Tetragonal Co4Zr4Si7 from first principles

The starting structure is Materials Project mp-1194045.

VASP relaxed the atoms and the lattice in PBE, with PBE PAW potentials (Si, Co, Zr_sv), a 520 eV cutoff, Gaussian smearing of 0.1 eV and 6×6×6 k-points along the computed cell's own vectors. The spins are collinear and spin–orbit coupling is left out, so no moment has an orbital part. An atom's moment is the part within a sphere round it, so the atoms' moments needn't add up to the cell's.

Computing times, on virtual CPUs of a shared Intel Xeon server
Method | k-points | Work | Runs | Total CPU time
PBE (VASP) | 6×6×6 | 1 cell of 30 atoms, relaxed | 4 | 12 h
A total includes any relaxation, mostly from another method's geometry, and further runs for band edges, spin states, other properties or references, whose cells and meshes can differ.

The PBE formation energy is against the pure elements, each relaxed by the same method, and has no fitted corrections. In a test on known compounds, such values lay typically 0.05 eV per atom from measured enthalpies, and over 0.18 in one case of ten. It doesn't show whether the crystal is stable against other compounds.

The crystal is tetragonal, I4/mmm (No. 139), with a = 12.936 Å, c = 5.079 Å. These and the sites are of the conventional cell, and the computed one has 30 atoms.

Element | Site | Position | Spin moment in PBE (μB)
Si | 8j | 0.0917, 1/2, 0 | 0.00
Si | 4e | 0, 0, 0.2507 | 0.00
Si | 8h | 0.2890, 0.2890, 0 | 0.00
Si | 8i | 0, 0.3023, 0 | 0.00
Co | 16k | 0.1474, 0.3526, 1/4 | 0.00
Zr | 8h | 0.1377, 0.1377, 0 | 0.00
Zr | 8j | 0, 0.1969, 1/2 | 0.00

Net spin moment of the 30-atom cell: PBE gives 0.00 μB
Formation energy: PBE gives −0.830 eV/atom
Volume: PBE gives 14.17 Å³ per atom

In PBE the state given has no atom with a moment of 0.1 μB or more, and no gap or one of under 0.1 eV. Its spins started with sizes of 2.5 μB on Co. The crystal was first relaxed from a start with parallel spins, and two other patterns of signs were then tried at that geometry. Both ended with much the same moments as the first. An order that wasn't tried may lie lower. The relaxation kept the symmetry of the atoms and their starting spins. Any distortions of under 0.02 Å were then averaged out.